Crystal record: Sn6Ge8Si3C3 (Pm)

Sn6Ge8Si3C3 was modelled from Sn3Ge4Si3 (R3m; itself made from Ge by substitution) by replacing 50% of the Si by C in an ordered pattern.

Structure relaxed by PBEsol in the program GPAW. Relaxed separately: the machine-learned potential SevenNet-0.

Computing times, on virtual CPUs of a shared server
Method | k-points | One run
PBEsol (GPAW) | 8×5×2 | 4.6 min on 8 CPUs
r2SCAN (VASP) | 8×5×2 | not given
HSEsol (VASP) | 5×3×1 | not given
SevenNet-0 | n/a | under 1 s on 1 CPU
One run is the wall time to compute the 20-atom cell from scratch, at fixed geometry with those k-points, plus any analysis of its bands, orbitals and charges, which differs between methods.

The formation energy's elemental references include diamond-cubic C.

Formation energy (eV/atom): PBEsol gives 0.425, SevenNet-0 gives 0.437
Volume per atom (Å³): PBEsol gives 21.83, SevenNet-0 gives 22.13
Bulk modulus (GPa): SevenNet-0 gives 58

It has no band gap in PBEsol. The tight-binding model GFN1-xTB has no result, as it relaxes the crystal to another structure.

At 0 K, SevenNet-0 finds a vibration that is very soft or unstable. In PBEsol it is unstable against its elements.

The crystal is monoclinic (Pm). Its primitive cell in fractional coordinates:
a, b, c = 3.944, 6.822, 16.386 Å; α, β, γ = 97.92°, 90°, 90°
C 0 0.984 0.992
C 0 0.1515 0.4469
C 0 0.6049 0.7994
Si 0.5 0.4948 0.9951
Si 0.5 0.6475 0.4433
Si 0.5 0.1014 0.7954
Ge 0.5 0.9073 0.2
Ge 0 0.3973 0.2087
Ge 0 0.7578 0.253
Ge 0.5 0.2482 0.2614
Ge 0 0.8405 0.4076
Ge 0.5 0.271 0.4113
Ge 0.5 0.0546 0.6511
Ge 0 0.5618 0.6761
Sn 0.5 0.8696 0.0391
Sn 0 0.3053 0.0424
Sn 0 0.2085 0.5838
Sn 0.5 0.6905 0.5999
Sn 0 0.9274 0.8544
Sn 0.5 0.476 0.8391